NiAlF6 (C2/m)

This crystal was derived from PtInF6 (C2/m) by replacing In by Al, then replacing Pt by Ni.

Structure relaxed by r2SCAN+rVV10 in our DFT code. Also run on that structure: the hybrid HSE06 (our DFT code). Relaxed separately: rVV10 (our DFT code).

Computing times, on virtual CPUs of a shared AMD EPYC server
Method | k-points | One run
r2SCAN+rVV10 (our DFT code) | 10×10×8 | 75 s on 2 CPUs
rVV10 (our DFT code) | 10×10×8 | 88 s on 1 CPU
r2SCAN (our DFT code) | 10×10×8 | 82 s on 1 CPU
HSE06 (our DFT code) | 8×8×7 | 80 s on 8 CPUs
RPA@r2SCAN (VASP) | n/a | not given
One run is the wall time to compute the 8-atom cell from scratch, at fixed geometry with those k-points, plus any analysis of its bands, orbitals and charges, which differs between methods. The RPA's time for a cell covers about twenty starts of its program, on the primitive cell and several k-meshes, which count as one run.

Bulk NiAlF6 was computed with parallel spins. At its relaxed geometry under rVV10, the lower of two antiparallel starts ends within 15 meV per magnetic atom, so the true order is left open.

Property | Method and value
Band gap (eV) | r2SCAN+rVV10 gives 0.87, HSE06 gives 3.20, rVV10 gives 0.46
Formation energy (eV/atom) | r2SCAN+rVV10 gives −2.834, rVV10 gives −2.610
Spin moment per atom (μB) | r2SCAN+rVV10 gives 0.12, HSE06 gives 0.12, rVV10 gives 0.12
Volume per atom (Å³) | r2SCAN+rVV10 gives 10.73, rVV10 gives 11.28
Bulk modulus (GPa) | rVV10 gives 52
Shear modulus (GPa) | rVV10 gives 33

In r2SCAN+rVV10 the valence edge is mainly Ni d and F p; the conduction edge is mainly Ni d and F p. In VASP, rVV10 gives a band gap of 0.36 eV (while in our DFT code it gives 0.46 eV). PBEsol+DMFT in the program w2dynamics has no result, as its moments came out too far above those with which the cell was relaxed.

At 0 K, r2SCAN+rVV10 finds no imaginary vibration at the zone centre. The RPA's numerical error is about 5 meV per atom in a crystal with a clear gap and 15 in one without (40 in a magnetic metal), or at times three times that, so it doesn't resolve smaller differences. Its formation energies count from magnetic elements whose own energies can be 0.1 to 0.2 eV per atom off. In RPA@r2SCAN (VASP), at the r2SCAN+rVV10 geometry, this crystal's formation energy from the elements is −2.648 eV/atom.

The crystal is monoclinic (C2/m). Its primitive cell in POSCAR format:
NiAlF6
1.0
2.3217 -4.1389 -0.0239
2.3217 4.1389 -0.0239
-1.2319 0 4.4803
F Al Ni
6 1 1
Direct
0.2651 0.2651 0.7368
0.7349 0.7349 0.2632
0.102 0.3901 0.2482
0.898 0.6099 0.7518
0.6099 0.898 0.7518
0.3901 0.102 0.2482
0.5 0.5 0.5
0 0 0